Relaxed structures: AgBiPCl

Sheets with different numbers of (0001) layers were taken from layered AgBiPCl, stacked as in the bulk. Indices refer to the conventional cell of the ordered crystal (R3m). Each sheet stands free in vacuum, and its atoms and in-plane lattice relaxed.

AgBiPCl (R3m), relaxed in rev-vdW-DF2 (VASP):
{"group": "R3m", "cell": {"a": 3.944, "c": 20.966}, "sites": [["Ag", "3a", 0, 0, 0.5043], ["Bi", "3a", 0, 0, 0.9854], ["Cl", "3a", 0, 0, 0.7645], ["P", "3a", 0, 0, 0.2459]]}

AgBiPCl (R3m), relaxed in PBEsol+D3 (SIESTA):
{"group": "R3m", "cell": {"a": 3.915, "c": 20.269}, "sites": [["Ag", "3a", 0, 0, 0.4953], ["Bi", "3a", 0, 0, 0.0127], ["Cl", "3a", 0, 0, 0.2362], ["P", "3a", 0, 0, 0.7558]]}

A sheet of AgBiPCl (R3m), 1 layer, relaxed in r2SCAN+D3(BJ) (VASP):
4
Lattice="3.8436 0 0 -1.9218 3.3287 0 0 0 17.5489" pbc="T T F"
Cl 0 2.219 6.592
Ag 1.922 1.11 7.843
P 0 0 9.553
Bi 0 2.219 11.09

A sheet of AgBiPCl (R3m), 1 layer, relaxed in rev-vdW-DF2 (VASP):
4
Lattice="3.8568 0 0 -1.9284 3.3401 0 0 0 17.5489" pbc="T T F"
Cl 0 2.227 6.597
Ag 1.928 1.113 7.852
P 0 0 9.53
Bi 0 2.227 11.099

A sheet of AgBiPCl (R3m), 1 layer, relaxed in PBEsol+D3 (SIESTA):
4
Lattice="3.8015 0 0 -1.9008 3.2922 0 0 0 17.5489" pbc="T T F"
Cl 0 2.195 6.6
Ag 1.901 1.097 7.878
P 0 0 9.496
Bi 0 2.195 11.104

A sheet of AgBiPCl (R3m), 2 layers, relaxed in r2SCAN+D3(BJ) (VASP):
8
Lattice="3.8013 0 0 -1.9007 3.292 0 0 0 24.4552" pbc="T T F"
Cl 0 2.195 6.239
Ag 1.901 1.097 7.539
P 0 0 9.245
Bi 0 2.195 10.843
Cl 1.901 1.097 13.669
Ag 0 0 15.115
P 0 2.195 16.778
Bi 1.901 1.097 18.353

A sheet of AgBiPCl (R3m), 2 layers, relaxed in rev-vdW-DF2 (VASP):
8
Lattice="3.8124 0 0 -1.9062 3.3017 0 0 0 24.4552" pbc="T T F"
Cl 0 2.201 6.267
Ag 1.906 1.101 7.576
P 0 0 9.236
Bi 0 2.201 10.888
Cl 1.906 1.101 13.623
Ag 0 0 15.105
P 0 2.201 16.739
Bi 1.906 1.101 18.348

A sheet of AgBiPCl (R3m), 2 layers, relaxed in PBEsol+D3 (SIESTA):
8
Lattice="3.7621 0 0 -1.8811 3.2581 0 0 0 24.4552" pbc="T T F"
Cl 0 2.172 6.364
Ag 1.881 1.086 7.694
P 0 0 9.286
Bi 0 2.172 10.981
Cl 1.881 1.086 13.561
Ag 0 0 15.027
P 0 2.172 16.615
Bi 1.881 1.086 18.253

A sheet of AgBiPCl (R3m), 3 layers, relaxed in r2SCAN+D3(BJ) (VASP):
12
Lattice="3.8481 0 0 -1.924 3.3325 0 0 0 31.3615" pbc="T T F"
Cl 0 2.222 6.206
Ag 1.924 1.111 7.463
P 0 0 9.196
Bi 0 2.222 10.723
Cl 1.924 1.111 13.342
Ag 0 0 14.8
P 0 2.222 16.504
Bi 1.924 1.111 18.029
Cl 0 0 20.638
Ag 0 2.222 22.128
P 1.924 1.111 23.762
Bi 0 0 25.319

A sheet of AgBiPCl (R3m), 3 layers, relaxed in rev-vdW-DF2 (VASP):
12
Lattice="3.861 0 0 -1.9305 3.3437 0 0 0 31.3615" pbc="T T F"
Cl 0 2.229 6.233
Ag 1.931 1.115 7.5
P 0 0 9.178
Bi 0 2.229 10.764
Cl 1.931 1.115 13.338
Ag 0 0 14.82
P 0 2.229 16.488
Bi 1.931 1.115 18.046
Cl 0 0 20.601
Ag 0 2.229 22.115
P 1.931 1.115 23.717
Bi 0 0 25.309

A sheet of AgBiPCl (R3m), 3 layers, relaxed in PBEsol+D3 (SIESTA):
12
Lattice="3.8032 0 0 -1.9016 3.2937 0 0 0 31.3615" pbc="T T F"
Cl 0 2.196 6.383
Ag 1.902 1.098 7.68
P 0 0 9.267
Bi 0 2.196 10.935
Cl 1.902 1.098 13.385
Ag 0 0 14.858
P 0 2.196 16.454
Bi 1.902 1.098 18.047
Cl 0 0 20.467
Ag 0 2.196 21.965
P 1.902 1.098 23.521
Bi 0 0 25.147
